CaRh2GaGe (I4mm)

The starting structure is a calculated one from the Open Quantum Materials Database.

Our DFT code relaxed the cell in r2SCAN, with our DFT code's soft PAW datasets, plane waves to 500 eV, Gaussian smearing of 0.1 eV. That geometry also served for the hybrid HSE06 (our DFT code). A copy was also relaxed with PBEsol (our DFT code) and the machine-learned potential MACE-MPA-0.

Computing times, on virtual CPUs of a shared AMD EPYC server
Method | k-points | One run
r2SCAN (our DFT code) | 10×10×10 | 65 s on 1 CPU
r2SCAN (VASP) | 10×10×10 | not given
PBEsol (our DFT code) | 10×10×10 | 42 s on 1 CPU
r2SCAN+SOC (our DFT code) | 10×10×10 | 1.8 min on 1 CPU
HSE06 (our DFT code) | 10×10×10 | 54 s on 8 CPUs
MACE-MPA-0 | n/a | under 1 s on 1 CPU
One run is the wall time to compute the 5-atom cell from scratch, at fixed geometry with those k-points, plus any analysis of its bands, orbitals and charges, which differs between methods.

HSE06 tends to make a metal's bands too wide and its moments too large, so a GGA is often nearer to measurement. The density of states is a broadened average over interpolated bands, and can be 20% or more from the value at the Fermi level itself.

The crystal is tetragonal (I4mm). Its primitive cell in fractional coordinates:
a, b, c = 4.19, 4.19, 5.916 Å; α, β, γ = 110.74°, 110.74°, 90°
Ca 0.9995 0.9995 0.9989
Ga 0.6275 0.6275 0.2551
Ge 0.3708 0.3708 0.7416
Rh 0.7527 0.2527 0.5055
Rh 0.2527 0.7527 0.5055

Property | Method and value
Formation energy (eV/atom) | r2SCAN gives −0.831, PBEsol gives −0.770, MACE-MPA-0 gives −0.783
Volume per atom (Å³) | r2SCAN gives 17.98, PBEsol gives 17.66, MACE-MPA-0 gives 18.58
Bulk modulus (GPa) | PBEsol gives 110, MACE-MPA-0 gives 79
Density of states at E_F (states/eV per atom) | r2SCAN gives 0.40, HSE06 gives 0.33, PBEsol gives 0.42
Shear modulus (GPa) | PBEsol gives 50, MACE-MPA-0 gives 39
Debye temperature from elasticity (K) | PBEsol gives 333, MACE-MPA-0 gives 298
Highest phonon at Γ (cm⁻¹) | PBEsol gives 272, MACE-MPA-0 gives 223

It has no band gap in r2SCAN. It has none in HSE06 either.

At 0 K, PBEsol finds no imaginary vibration at the zone centre.